Relaxed structures from a DFT study of Hf on Te's site in TeO2 (P41212)

They can include metastable forms and reference structures, such as a clean host or a free molecule. Learned potentials proposed many of the starting structures, and made any amorphous part.

A periodic cell (HfO32Te15, charge -1, net moment 1 μB), relaxed in DD-RSH-CAM:
48
Lattice="-9.6885 0 0 0 -9.6885 0 -4.8443 -4.8443 7.7035" pbc="T T T"
Te -9.496 -4.7 0.04
Te -4.71 -4.658 0.101
O -3.458 -1.353 0.242
O -8.081 -1.231 0.527
O -8.006 -5.951 0.629
O -3.182 -6.023 0.588
O -1.212 -10.376 1.277
O -4.092 -8.497 1.391
O -8.952 -8.378 1.359
O -9.027 -3.59 1.443
O -4.195 -3.62 1.499
Te -2.481 -2.074 1.65
Te -7.478 -2.268 1.92
Te -7.582 -7.202 1.964
Te -2.631 -7.077 2.002
O -6.133 -10.399 2.449
O -11.03 -5.518 2.504
O -6.172 -5.627 2.729
O -3.432 -11.043 3.097
O -8.556 -11.424 3.323
O -8.679 -6.657 3.351
O -3.73 -6.59 3.403
Te -4.971 -9.86 3.791
Te -9.857 -9.867 3.91
Te -9.87 -5.014 3.861
Te -5.038 -4.951 3.982
O -11.408 -8.517 4.444
O -6.643 -3.698 4.384
O -11.26 -3.591 4.382
O -6.559 -8.569 4.482
O -5.414 -11.077 5.112
O -10.432 -6.074 5.275
O -10.195 -10.859 5.405
O -5.426 -5.854 5.591
Te -11.973 -12.315 5.797
Te -7.112 -12.268 5.777
Te -7.165 -7.497 5.843
Te -11.949 -7.419 5.822
O -13.12 -4.045 6.253
O -8.492 -4.029 6.281
O -13.244 -8.977 6.376
O -8.375 -8.931 6.451
O -6.032 -12.912 7.1
O -10.839 -12.695 7.227
O -10.835 -7.949 7.198
O -5.996 -7.942 7.212
Hf -14.42 -14.426 7.652
Te -9.611 -14.29 7.656

A periodic cell (HfO32Te15, charge -2), relaxed in DD-RSH-CAM:
48
Lattice="-9.6885 0 0 0 -9.6885 0 -4.8443 -4.8443 7.7035" pbc="T T T"
Te -9.502 -4.721 0.049
Te -4.692 -4.699 0.143
O -3.543 -1.389 0.372
O -8.135 -1.236 0.537
O -3.152 -6.08 0.57
O -7.967 -5.92 0.639
O -1.293 -10.218 1.053
O -8.927 -8.338 1.267
O -4.07 -8.528 1.423
O -9.029 -3.607 1.444
O -4.16 -3.708 1.551
Te -2.385 -1.89 1.779
Te -7.579 -7.218 1.945
Te -7.485 -2.272 1.908
Te -2.596 -7.092 2.013
O -6.226 -10.341 2.457
O -11.014 -5.515 2.498
O -6.163 -5.623 2.763
O -3.592 -11.035 3.13
O -8.565 -11.541 3.331
O -8.686 -6.674 3.323
O -3.707 -6.575 3.389
Te -10.033 -10.08 3.839
Te -5.028 -9.799 3.775
Te -9.836 -5.042 3.86
Te -5.008 -4.91 3.966
O -11.527 -8.592 4.422
O -11.176 -3.588 4.394
O -6.609 -3.646 4.361
O -6.599 -8.492 4.503
O -5.49 -10.982 5.122
O -10.423 -6.131 5.24
O -10.164 -10.933 5.506
O -5.39 -5.78 5.6
Te -11.868 -12.256 5.787
Te -7.111 -12.226 5.756
Te -11.953 -7.471 5.807
Te -7.21 -7.512 5.917
O -13.041 -4.024 6.196
O -8.438 -4.062 6.319
O -13.267 -8.991 6.38
O -8.354 -8.963 6.492
O -5.963 -12.816 7.038
O -10.831 -8 7.178
O -5.982 -7.96 7.232
O -10.829 -12.699 7.276
Hf -14.376 -14.386 7.524
Te -9.578 -14.319 7.677

A periodic cell (HfO32Te15, charge +4), relaxed in DD-RSH-CAM:
48
Lattice="-9.6885 0 0 0 -9.6885 0 -4.8443 -4.8443 7.7035" pbc="T T T"
Te -4.447 -9.535 0.15
O -7.995 -1.268 0.281
O -3.193 -1.379 0.395
O -7.89 -6.041 0.643
O -3.27 -6.159 0.788
O -4.291 -3.627 1.28
O -8.939 -3.597 1.355
O -10.629 -10.3 1.553
O -8.716 -8.697 1.649
O -3.611 -8.623 1.65
Te -7.431 -2.264 1.745
Te -2.775 -2.504 1.816
Te -7.28 -7.029 2.082
Te -2.882 -7.006 2.35
O -6.147 -10.428 2.446
O -11.084 -5.809 2.552
O -6.429 -5.43 2.867
Te -9.629 -9.677 2.978
O -8.581 -11.257 3.076
O -3.707 -11.501 3.223
O -8.649 -6.83 3.367
O -4.113 -6.49 3.56
O -11.77 -8.077 3.766
Te -5.044 -9.98 3.872
Te -9.774 -5.268 3.852
Te -5.199 -4.708 4.067
O -6.528 -8.573 4.408
O -11.233 -3.764 4.412
O -6.73 -3.553 4.485
O -5.559 -11.024 5.314
O -10.338 -6.229 5.308
O -11.336 -10.763 5.403
Te -12.058 -7.398 5.682
O -5.356 -5.572 5.735
Te -11.609 -12.447 5.862
Te -7.188 -7.664 5.863
Te -7.098 -12.212 5.997
O -13.273 -8.901 6.224
O -8.384 -9.146 6.291
O -13.133 -13.242 6.408
O -8.275 -4.202 6.422
O -10.845 -8.137 6.901
O -6.03 -8.12 7.22
O -5.972 -12.864 7.297
O -10.499 -12.7 7.279
Hf -14.398 -14.424 7.532
Te -9.675 -9.566 7.561
Te -14.266 -9.563 7.667

A periodic cell (HfO32Te15, charge +4), relaxed in DD-RSH-CAM:
48
Lattice="-9.6885 0 0 0 -9.6885 0 -4.8443 -4.8443 7.7035" pbc="T T T"
Te -4.596 -4.375 0.084
O -1.829 -1.083 0.395
O -3.227 -5.766 0.603
Hf -9.765 -9.616 0.651
O -8.278 -1.235 0.72
O -8.023 -6.192 0.884
O -3.756 -2.95 0.958
O -4.116 -8.363 1.206
O -9.092 -3.611 1.368
Te -2.646 -7.008 1.838
Te -2.192 -2.212 1.847
Te -7.418 -2.42 1.859
O -8.807 -8.423 2.024
O -6.077 -10.524 2.099
Te -7.744 -6.989 2.502
O -11.166 -5.49 2.512
O -10.517 -10.355 2.567
O -6.118 -6.012 2.584
O -3.374 -10.923 2.933
O -3.691 -6.807 3.348
Te -4.945 -9.992 3.442
O -8.076 -11.735 3.611
O -8.772 -6.171 3.732
Te -4.98 -5.299 3.944
Te -10.229 -4.766 3.932
O -7.049 -8.088 3.967
Te -9.782 -9.778 4.192
O -6.549 -4.09 4.328
O -11.213 -8.517 4.454
O -11.945 -3.609 4.467
O -5.397 -11.291 4.698
Te -7.028 -12.322 5.337
O -10.546 -11.068 5.333
O -5.417 -6.417 5.337
O -10.754 -5.851 5.342
Te -11.984 -7.437 5.813
Te -7.092 -7.357 5.81
Te -12.095 -12.129 5.868
O -8.574 -3.934 6.066
O -8.569 -8.978 6.183
O -4.357 -13.713 6.495
O -12.979 -9.192 6.465
O -6.002 -8.468 6.784
O -5.568 -13.059 6.91
O -11.097 -13.035 7.174
O -10.803 -7.723 7.187
Te -9.602 -14.198 7.476
Te -14.288 -9.643 7.683
